Crystal record: CdZn2Se2S (Cc)

This crystal was derived from CdZn2Se3 (Cc) by replacing 33.3% of the Se by S in an ordered pattern.

Method
The geometry is from HSE06 (our DFT code, 420 eV cutoff) under symmetry constraints. Single-point runs followed with G0W0@PBEsol (VASP). Values from r2SCAN (our DFT code) follow a separate relaxation.

Computing times, on virtual CPUs of a shared AMD EPYC server
Method | k-points | One run
HSE06 (our DFT code) | 3×3×3 | 95 s on 2 CPUs
r2SCAN (our DFT code) | 4×4×4 | 2.1 min on 1 CPU
SCAN (VASP) | 4×4×4 | not given
MS-B86bl (VASP) | 4×4×4 | not given
G0W0@PBEsol (VASP) | 2×2×2 | not given
One run is the wall time to compute the 12-atom cell from scratch, at fixed geometry with those k-points, plus any analysis of its bands, orbitals and charges, which differs between methods. Semilocal runs correct the energies, forces and stresses of HSE06 (our DFT code) for a coarse k-mesh, and a single run's time leaves them out.

The G0W0@PBEsol gap is rough, as its basis and k-mesh aren't fully converged. The formation energy's elemental references include the S8 molecule. The HSE06 k-mesh is coarse, which can put its gap about 0.05 eV off.

Properties
Property | HSE06 | G0W0@PBEsol | r2SCAN
Band gap (eV) | 2.20 | 1.97 | 1.70
Formation energy (eV/atom) | −0.854 | n/a | −0.850
Volume per atom (Å³) | 23.84 | n/a | 23.50
Harmonic-mean electron mass (m_e) | n/a | n/a | 0.133
Harmonic-mean hole mass (m_e) | n/a | n/a | 0.30

In HSE06 the gap is direct. LDA in the program VASP disagrees on the band gap, giving 0.91 eV. PBEsol in our DFT code disagrees on the band gap, giving 1.12 eV.

Stability
At 0 K, HSE06 finds no imaginary vibration at the zone centre.

Structure
data_CdZn2Se2S
_symmetry_space_group_name_H-M 'Cc'
_symmetry_Int_Tables_number 9
_cell_length_a 7.031
_cell_length_b 12.222
_cell_length_c 7.049
_cell_angle_alpha 90
_cell_angle_beta 109.19
_cell_angle_gamma 90
loop_
_atom_site_label
_atom_site_fract_x
_atom_site_fract_y
_atom_site_fract_z
Zn1 0.4894 0.0835 0.4974
Zn2 0.0058 0.2477 0.4988
Se1 0.1082 0.4175 0.3688
Se2 0.1328 0.7412 0.3704
S1 0.1365 0.0915 0.3907
Cd1 0.0068 0.0816 0.0087

Zn has 1 S at 2.35 and 3 Se at 2.47 to 2.48 Å; Cd has 2 S at 2.55 and 2 Se at 2.64 to 2.65 Å.